Computed properties of P2S2Se (Immm)

This crystal was built from Bi2S2Se (Immm) by replacing Bi by P.

r2SCAN: meta-GGA DFT (VASP), gave the structure
PBEsol: plane-wave DFT (VASP), relaxed for itself
PET-OMat-S: machine-learned potential, relaxed for itself
MS-B86bl: meta-GGA DFT (VASP), relaxed for itself

Computing times, on virtual CPUs of a shared Intel Xeon server
Method | k-points | One run
r2SCAN (VASP) | 13×13×13 | not given
r2SCAN (GPAW) | 13×13×13 | 6.2 min on 8 CPUs
PBEsol (VASP) | 13×13×13 | not given
revTPSS (VASP) | 13×13×13 | not given
MS-B86bl (VASP) | 13×13×13 | not given
HSE06 (VASP) | 7×7×7 | not given
PET-OMat-S | n/a | under 1 s on 1 CPU
One run is the wall time to compute the 5-atom cell from scratch, at fixed geometry with those k-points, plus any analysis of its bands, orbitals and charges, which differs between methods.

A machine-learned potential finds that this structure, once disturbed, distorts and gains at least 208 meV per atom. The formation energy's elemental references include orthorhombic P and the S8 molecule. MS-B86bl is a meta-GGA “made simple”, meant for molecules on metals. The density of states is a broadened average over interpolated bands, and can be 20% or more from the value at the Fermi level itself.

The crystal is orthorhombic (Immm). Its primitive cell in fractional coordinates:
a, b, c = 3.496, 4.913, 6.192 Å; α, β, γ = 113.37°, 106.4°, 90°
S 0.176 0.676 0.3521
S 0.824 0.324 0.6479
Se 0.5 0 0
P 0.8259 0.8259 0.6519
P 0.1741 0.1741 0.3481

Formation energy (eV/atom): r2SCAN gives 0.179, PBEsol gives 0.035, PET-OMat-S gives 0.142, MS-B86bl gives 0.325
Volume per atom (Å³): r2SCAN gives 18.58, PBEsol gives 18.01, PET-OMat-S gives 19.01, MS-B86bl gives 18.64
Density of states at E_F (states/eV per atom): r2SCAN gives 0.26, PBEsol gives 0.27, MS-B86bl gives 0.27
Highest phonon at Γ (cm⁻¹): PET-OMat-S gives 342

It has no band gap in r2SCAN. Local-orbital LDA in the program SIESTA disagrees on the formation energy, giving −0.097 eV/atom.

At 0 K, PBEsol finds a vibration that is very soft or unstable. In r2SCAN it is unstable against its elements.